Relaxed structures: ZrGe

In ZrGe, every Ge atom was replaced by Si, Ga or Pb. Each began in the structure of ZrGe, and the atoms and the lattice relaxed within its symmetry.

ZrGa (Pnma), relaxed in PBEsol (GPAW):
{"group": "Pnma", "cell": {"a": 7.305, "b": 3.792, "c": 5.442}, "sites": [["Ga", "4c", 0.0416, 0.25, 0.144], ["Zr", "4c", 0.1785, 0.25, 0.6231]]}

ZrPb (Pnma), relaxed in PBEsol (GPAW):
{"group": "Pnma", "cell": {"a": 7.485, "b": 4.447, "c": 5.698}, "sites": [["Pb", "4c", 0.0412, 0.25, 0.188], ["Zr", "4c", 0.1967, 0.25, 0.6596]]}

ZrSi (Pnma), held on the lattice of ZrGe, relaxed in PBEsol (GPAW):
{"group": "Pnma", "cell": {"a": 7.018, "b": 3.892, "c": 5.363}, "sites": [["Si", "4c", 0.0426, 0.25, 0.1392], ["Zr", "4c", 0.1766, 0.25, 0.6274]]}
